Relaxed structures: PdSe2

Films of PdSe2 with (111) faces were cut to different thicknesses. Each has the bulk's composition, and bare surfaces. The in-plane lattice was held at the bulk's, and all atoms relaxed.

The (111) surface of PdSe2 (Pa-3), 3.7 Å film, relaxed in PBE:
12
Lattice="8.8644 -0.0001 0 -4.4318 7.6776 0 0 0 15.8357" pbc="T T F"
Se 2.145 4.732 6.823
Se 5.128 2.864 6.919
Se -2.648 6.728 7.035
Se -0.12 2.551 7.5
Pd 2.216 1.28 7.918
Pd 6.648 1.28 7.918
Pd 0 5.119 7.918
Pd 4.432 5.119 7.918
Se 4.552 0.009 8.336
Se 2.648 3.51 8.8
Se 3.736 7.374 8.917
Se -2.145 5.507 9.013

The (111) surface of PdSe2 (Pa-3), 7.3 Å film, relaxed in PBE:
24
Lattice="8.8644 -0.0001 0 -4.4318 7.6776 0 0 0 19.4936" pbc="T T F"
Se 5.034 2.851 6.909
Se 2.165 5.72 6.902
Se -2.769 6.772 6.911
Se 0 2.559 7.351
Pd 4.43 5.119 7.974
Pd 2.145 1.237 8.092
Pd 6.648 1.364 8.092
Pd 0.072 5.076 8.091
Se 0.002 7.676 8.488
Se 3.249 3.222 9.177
Se -2.199 5.043 9.176
Se 3.383 7.094 9.178
Se 1.049 0.586 10.315
Se 6.631 2.637 10.317
Se 1.182 4.458 10.316
Se 4.429 0.003 11.006
Pd 4.359 2.604 11.402
Pd -2.216 6.315 11.402
Pd 2.287 6.443 11.402
Pd 0.002 2.561 11.52
Se 4.432 5.121 12.143
Se 7.2 0.908 12.583
Se 2.266 1.96 12.591
Se -0.602 4.828 12.584

The (111) surface of PdSe2 (Pa-3), 11.0 Å film, relaxed in PBE:
36
Lattice="8.8644 -0.0001 0 -4.4318 7.6776 0 0 0 23.1514" pbc="T T F"
Se 4.958 2.835 6.992
Se 2.186 5.803 6.985
Se -2.721 6.721 6.987
Se -0.002 2.561 7.405
Pd 4.428 5.123 8.043
Pd 2.144 1.239 8.118
Pd 6.644 1.361 8.121
Pd 0.07 5.08 8.119
Se 4.431 0 8.521
Se 3.268 3.204 9.235
Se -2.193 5.068 9.24
Se 3.359 7.089 9.245
Se 0.999 0.575 10.306
Se 6.643 2.69 10.307
Se 1.22 4.42 10.305
Se 4.431 0.002 11.006
Pd -0.001 2.561 11.576
Pd 4.432 2.561 11.576
Pd -2.216 6.399 11.576
Pd 2.216 6.399 11.576
Se 4.432 5.119 12.145
Se 7.644 0.702 12.846
Se 2.22 2.432 12.845
Se -1 4.546 12.846
Se 2.192 0.053 13.912
Se 5.595 1.917 13.916
Se 1.073 5.71 13.906
Se 4.432 5.121 14.631
Pd 8.793 0.041 15.032
Pd 2.219 3.76 15.031
Pd -2.145 3.882 15.034
Pd 0.003 7.676 15.108
Se 0.001 2.56 15.747
Se 3.905 2.286 16.16
Se -1.711 6.078 16.164
Se 2.245 6.995 16.166
